Relaxed structures: Ru3Ga

One point defect at a time was put into Ru3Ga: Ga vacancy; Ru-on-Ga antisite; Ga-on-Ru antisite. The perfect cell has 24 atoms. Its lattice was held, and the atoms relaxed.

A neutral Ga vacancy in Ru3Ga (P63/mmc), 24-atom cell, relaxed in PBEsol (VASP):
{"group": "R32", "cell": {"a": 9.335, "c": 12.908}, "sites": [["Ga", "6c", 0, 0, 0.1677], ["Ga", "9d", 0, 0.6672, 0], ["Ru", "9d", 0, 0.1647, 0], ["Ru", "9e", 0, 0.5029, 0.5], ["Ru", "18f", 0.0009, 0.1593, 0.6591], ["Ru", "18f", 0.0019, 0.5036, 0.1653]]}

A neutral Ru-on-Ga antisite in Ru3Ga (P63/mmc), 24-atom cell, relaxed in PBEsol (VASP):
{"group": "R32", "cell": {"a": 9.335, "c": 12.908}, "sites": [["Ga", "6c", 0, 0, 0.1707], ["Ga", "9d", 0, 0.6674, 0], ["Ru", "3b", 0, 0, 0.5], ["Ru", "9d", 0, 0.163, 0], ["Ru", "9e", 0, 0.5027, 0.5], ["Ru", "18f", 0.0003, 0.1664, 0.3374], ["Ru", "18f", 0.0006, 0.5042, 0.1665]]}

A neutral Ga-on-Ru antisite in Ru3Ga (P63/mmc), 24-atom cell, relaxed in PBEsol (VASP):
24
Lattice="-5.3896 0 -4.3025 2.6948 4.6675 -4.3025 2.6948 -4.6675 -4.3025" pbc="T T T"
Ru -1.373 -0.767 -9.682
Ru 1.373 -0.767 -9.68
Ga 0 1.477 -9.681
Ru -1.315 -3.859 -7.516
Ru -0.004 -1.58 -7.541
Ga 2.695 -1.551 -7.529
Ga -2.713 -1.539 -7.54
Ru -1.38 0.808 -7.543
Ru 1.363 0.783 -7.535
Ru 4.027 0.783 -7.524
Ru -2.691 3.087 -7.518
Ga 0.018 3.128 -7.519
Ga 0.076 -3.109 -5.375
Ru 2.761 -3.081 -5.384
Ru -3.999 -0.81 -5.367
Ru -1.39 -0.81 -5.39
Ru 1.354 -0.786 -5.395
Ga -2.695 1.555 -5.378
Ru -0.067 1.587 -5.372
Ga 2.618 1.559 -5.382
Ru 1.34 3.881 -5.362
Ru 0 -1.588 -3.227
Ru -1.353 0.799 -3.229
Ru 1.353 0.799 -3.224
